Relaxed structures: W2Mo3S4Se6

Sheets with different numbers of layers were taken from layered W2Mo3S4Se6, stacked as in the bulk. Each sheet stands free in vacuum, and its atoms and in-plane lattice relaxed.

W2Mo3S4Se6 (Cm), relaxed in rVV10:
{"group": "Cm", "cell": {"a": 13.034, "b": 3.302, "c": 14.797, "beta": 107.37}, "sites": [["Mo", "2a", 0.0641, 0, 0.1293], ["Mo", "2a", 0.1701, 0.5, 0.3324], ["Mo", "2a", 0.3652, 0.5, 0.7363], ["S", "2a", 0.0421, 0, 0.8543], ["S", "2a", 0.1256, 0.5, 0.4816], ["S", "2a", 0.1438, 0.5, 0.0477], ["S", "2a", 0.4189, 0, 0.0837], ["Se", "2a", 0.0129, 0, 0.2837], ["Se", "2a", 0.2084, 0, 0.6825], ["Se", "2a", 0.2558, 0, 0.2437], ["Se", "2a", 0.3051, 0.5, 0.8874], ["Se", "2a", 0.3621, 0.5, 0.4491], ["Se", "2a", 0.4572, 0, 0.6531], ["W", "2a", 0.2689, 0, 0.5325], ["W", "2a", 0.4641, 0, 0.9363]]}

A sheet of W2Mo3S4Se6 (Cm), 1 layer, relaxed in r2SCAN+D3(BJ):
15
Lattice="3.2509 0 0 -1.6254 14.0508 0 0 0 16.56" pbc="T T F"
Se 0 7.489 6.513
Se 1.625 4.611 6.615
Se 1.625 10.38 6.564
S 0 1.826 6.832
S 0 13.163 6.762
W 1.625 6.564 8.216
Mo 0 9.377 8.21
W 1.625 0.902 8.346
Mo 0 3.714 8.322
Mo 1.625 12.227 8.284
S 0 7.502 9.716
S 0 13.091 9.845
Se 1.625 10.294 9.906
Se 0 1.848 10.044
Se 1.625 4.734 9.959

A sheet of W2Mo3S4Se6 (Cm), 1 layer, relaxed in rVV10:
15
Lattice="3.2962 0 0 -1.6481 14.2434 0 0 0 16.56" pbc="T T F"
Se 0 7.592 6.476
Se 1.648 10.524 6.531
Se 1.648 4.672 6.584
S 0 13.343 6.74
S 0 1.85 6.813
W 1.648 6.655 8.215
Mo 0 9.506 8.208
W 1.648 0.913 8.348
Mo 0 3.764 8.324
Mo 1.648 12.396 8.284
S 0 7.606 9.735
Se 1.648 10.436 9.937
S 0 13.27 9.868
Se 1.648 4.8 9.992
Se 0 1.873 10.079

A sheet of W2Mo3S4Se6 (Cm), 2 layers, relaxed in r2SCAN+D3(BJ):
30
Lattice="3.2503 0 0 -1.6251 14.05 0 0 0 23.0063" pbc="T T F"
Se 0 7.497 6.523
Se 1.625 4.62 6.613
Se 1.625 10.388 6.578
S 0 1.829 6.832
S 0 13.168 6.773
W 1.625 6.568 8.224
Mo 0 9.382 8.222
Mo 0 3.719 8.317
Mo 1.625 12.238 8.298
W 1.625 0.913 8.352
S 0 7.503 9.727
Se 1.625 10.303 9.912
S 0 13.109 9.858
Se 0 1.861 10.047
Se 1.625 4.73 9.954
Se 1.625 8.417 12.97
Se 0 11.304 13.01
Se 0 5.561 13.066
S 0 0.041 13.184
S 1.625 2.772 13.256
W 0 7.502 14.677
Mo 1.625 10.31 14.66
Mo 0 13.163 14.713
W 0 1.838 14.765
Mo 1.625 4.652 14.762
S 1.625 8.442 16.175
Se 0 11.239 16.349
S 1.625 14.031 16.269
Se 0 5.662 16.407
Se 1.625 2.774 16.467

A sheet of W2Mo3S4Se6 (Cm), 2 layers, relaxed in rVV10:
30
Lattice="3.2995 0 0 -1.6497 14.2593 0 0 0 23.0063" pbc="T T F"
Se 0 7.607 6.471
Se 1.65 10.544 6.53
Se 1.65 4.685 6.566
S 0 13.364 6.736
S 0 1.855 6.798
W 1.65 6.665 8.206
Mo 0 9.52 8.202
W 1.65 0.924 8.338
Mo 0 3.772 8.302
Mo 1.65 12.422 8.282
S 0 7.614 9.729
Se 1.65 10.455 9.924
S 0 13.303 9.866
Se 1.65 4.799 9.97
Se 0 1.887 10.068
Se 1.65 8.543 12.951
Se 0 11.475 12.994
Se 0 5.644 13.053
S 0 0.043 13.176
S 1.65 2.814 13.253
W 0 7.616 14.694
Mo 1.65 10.465 14.675
Mo 0 13.363 14.729
W 0 1.865 14.782
Mo 1.65 4.721 14.781
S 1.65 8.57 16.211
S 1.65 14.241 16.306
Se 0 11.409 16.395
Se 1.65 2.815 16.518
Se 0 5.747 16.457
